Computed properties of Be2AlGaSi2P6 (P1)

This crystal was derived from BeAlSiN3 (Cc) by replacing 50% of the Al by Ga in an ordered pattern, then replacing N by P.

We optimised the atoms and lattice with plane-wave HSE06 in VASP. For comparison we relaxed it with r2SCAN (VASP) and the machine-learned potential MACE-MPA-0.

Computing times, on virtual CPUs of a shared Intel Xeon server
Method | k-points | One run
HSE06 (VASP) | 3×3×3 | 7.1 min on 16 CPUs
r2SCAN (VASP) | 5×5×5 | 4.3 min on 4 CPUs
mTASK (VASP) | 5×5×5 | 8.6 min on 2 CPUs
MACE-MPA-0 | n/a | under 1 s on 1 CPU
One run is the wall time to compute the 12-atom cell from scratch, at fixed geometry with those k-points, plus any analysis of its bands, orbitals and charges, which differs between methods. Semilocal runs correct the energies, forces and stresses of HSE06 (VASP) for a coarse k-mesh, and a single run's time leaves them out.

The formation energy's elemental references include orthorhombic P. The HSE06 k-mesh is coarse, which can put its gap about 0.05 eV off.

data_Be2AlGaSi2P6
_symmetry_space_group_name_H-M 'P1'
_symmetry_Int_Tables_number 1
_cell_length_a 6.366
_cell_length_b 6.368
_cell_length_c 7.076
_cell_angle_alpha 63.4
_cell_angle_beta 90
_cell_angle_gamma 60.03
loop_
_atom_site_label
_atom_site_fract_x
_atom_site_fract_y
_atom_site_fract_z
Be1 0.0796 0.003 0.995
Be2 0.9169 0.0033 0.4947
P1 0.4327 0.9271 0.123
P2 0.6405 0.9263 0.6246
P3 0.2757 0.5852 0.6368
P4 0.1403 0.5839 0.1374
P5 0.8071 0.2165 0.1349
P6 0.9753 0.2173 0.635
Ga1 0.5935 0.6563 0.509
Al1 0.7516 0.6542 0.0109
Si1 0.4255 0.3184 0.0146
Si2 0.2564 0.3185 0.5149

Property | Method and value
Band gap (eV) | HSE06 gives 2.07, r2SCAN gives 1.67
Formation energy (eV/atom) | HSE06 gives −0.475, r2SCAN gives −0.483, MACE-MPA-0 gives −0.404
Volume per atom (Å³) | HSE06 gives 17.73, r2SCAN gives 17.84, MACE-MPA-0 gives 18.10
Bulk modulus (GPa) | MACE-MPA-0 gives 84

In HSE06 the gap is indirect; the valence edge is mainly P p.

At 0 K, MACE-MPA-0 finds no imaginary vibration in a supercell of 48 atoms.